Relaxed structures: YCu2Al3

In YCu2Al3, one Y atom in 6 was replaced by Ca or Hf. All runs used one cell of 36 atoms, in which the atoms and the lattice relaxed.

Ca substituting for Y in YCu2Al3 (P6/mmm), 1 in 6, relaxed in r2SCAN:
{"group": "R-3m", "cell": {"a": 9.23, "c": 24.152}, "sites": [["Al", "18h", 0, 0.5, 0.0833], ["Al", "18h", 0.0014, 0.5007, 0.4168], ["Al", "18h", 0.0014, 0.5007, 0.2498], ["Ca", "3a", 0, 0, 0], ["Cu", "18f", 0, 0.3333, 0], ["Cu", "18g", 0, 0.333, 0.5], ["Y", "3b", 0, 0, 0.5], ["Y", "6c", 0, 0, 0.1669], ["Y", "6c", 0, 0, 0.3332]]}

Ca substituting for Y in YCu2Al3 (P6/mmm), 1 in 6, relaxed in PBEsol:
{"group": "R-3m", "cell": {"a": 9.198, "c": 24.022}, "sites": [["Al", "18h", 0, 0.5, 0.0833], ["Al", "18h", 0.0014, 0.5007, 0.4168], ["Al", "18h", 0.0014, 0.5007, 0.2499], ["Ca", "3a", 0, 0, 0], ["Cu", "18f", 0, 0.3337, 0], ["Cu", "18g", 0, 0.333, 0.5], ["Y", "3b", 0, 0, 0.5], ["Y", "6c", 0, 0, 0.1668], ["Y", "6c", 0, 0, 0.3332]]}

Ca substituting for Y in YCu2Al3 (P6/mmm), 1 in 6, relaxed in HSE06:
{"group": "R-3m", "cell": {"a": 9.263, "c": 24.32}, "sites": [["Al", "18h", 0, 0.5, 0.9167], ["Al", "18h", 0.0016, 0.5008, 0.4169], ["Al", "18h", 0.0016, 0.5008, 0.2498], ["Ca", "3a", 0, 0, 0], ["Cu", "18f", 0, 0.3336, 0], ["Cu", "18g", 0, 0.3329, 0.5], ["Y", "3b", 0, 0, 0.5], ["Y", "6c", 0, 0, 0.1665], ["Y", "6c", 0, 0, 0.3331]]}

Hf substituting for Y in YCu2Al3 (P6/mmm), 1 in 6, relaxed in r2SCAN:
{"group": "R-3m", "cell": {"a": 9.172, "c": 24.025}, "sites": [["Al", "18h", 0.0002, 0.5001, 0.0804], ["Al", "18h", 0.0015, 0.5007, 0.5828], ["Al", "18h", 0.0018, 0.5009, 0.7502], ["Cu", "18f", 0, 0.316, 0], ["Cu", "18g", 0, 0.3305, 0.5], ["Hf", "3a", 0, 0, 0], ["Y", "3b", 0, 0, 0.5], ["Y", "6c", 0, 0, 0.1659], ["Y", "6c", 0, 0, 0.333]]}

Hf substituting for Y in YCu2Al3 (P6/mmm), 1 in 6, relaxed in PBEsol:
{"group": "R-3m", "cell": {"a": 9.143, "c": 23.902}, "sites": [["Al", "18h", 0.0002, 0.5001, 0.0799], ["Al", "18h", 0.001, 0.5005, 0.5824], ["Al", "18h", 0.0014, 0.5007, 0.7503], ["Cu", "18f", 0, 0.3146, 0], ["Cu", "18g", 0, 0.3294, 0.5], ["Hf", "3a", 0, 0, 0], ["Y", "3b", 0, 0, 0.5], ["Y", "6c", 0, 0, 0.1661], ["Y", "6c", 0, 0, 0.3329]]}

Hf substituting for Y in YCu2Al3 (P6/mmm), 1 in 6, relaxed in HSE06:
{"group": "R-3m", "cell": {"a": 9.206, "c": 24.171}, "sites": [["Al", "18h", 0.0002, 0.5001, 0.0806], ["Al", "18h", 0.0017, 0.5008, 0.5831], ["Al", "18h", 0.0018, 0.5009, 0.7501], ["Cu", "18f", 0, 0.3176, 0], ["Cu", "18g", 0, 0.3314, 0.5], ["Hf", "3a", 0, 0, 0], ["Y", "3b", 0, 0, 0.5], ["Y", "6c", 0, 0, 0.1654], ["Y", "6c", 0, 0, 0.3329]]}
